Monoclinic Cs4P3Cl3 from first principles

The starting structure is that of Cs2Se3 (Cmc2_1), with Se replaced by equal parts of P and Cl in one ordered arrangement.

PBEsol: plane-wave DFT (VASP), gave the structure
HSE06: hybrid DFT (VASP), at the PBEsol geometry
LAK: meta-GGA DFT (VASP), at the PBEsol geometry

Computing times, on virtual CPUs of a shared server
Method | k-points | One run
PBEsol (VASP) | 5×5×4 | 3.5 min on 2 CPUs
LAK (VASP) | 5×5×4 | 4.7 min on 4 CPUs
HSE06 (VASP) | 3×3×2 | 2.8 min on 8 CPUs
One run is the wall time to compute the 10-atom cell from scratch, at fixed geometry with those k-points, plus any analysis of its bands, orbitals and charges, which differs between methods.

A machine-learned potential finds that this structure, once disturbed, distorts and gains at least 27 meV per atom. The formation energy's elemental references include orthorhombic P.

The crystal is monoclinic (Cm). Its primitive cell in POSCAR format:
Cs4P3Cl3
1.0
4.8753 -4.3169 0.8878
4.8753 4.3169 0.8878
0.9837 0 9.3377
P Cl Cs
3 3 4
Direct
0.9515 0.6677 0.5571
0.6677 0.9515 0.5571
0.7723 0.7723 0.7409
0.9028 0.4143 0.166
0.4143 0.9028 0.166
0.2465 0.2465 0.7524
0.4236 0.4236 0.0021
0.5321 0.5321 0.4571
0.1398 0.1398 0.4505
0.9493 0.9493 0.0529

Band gap (eV): PBEsol gives 0.58, HSE06 gives 1.29, LAK gives 0.80
Formation energy (eV/atom): PBEsol gives −1.080
Volume per atom (Å³): PBEsol gives 38.55
Harmonic-mean electron mass (m_e): PBEsol gives 2.546, LAK gives 2.869

In PBEsol the gap is indirect; the valence edge is mainly P p; the conduction edge is mainly P p. Local-orbital LDA in the program SIESTA disagrees on the volume per atom, giving 34.58 Å³. The machine-learned potential PET-OMat-S has no result, as it relaxes the parent to another structure.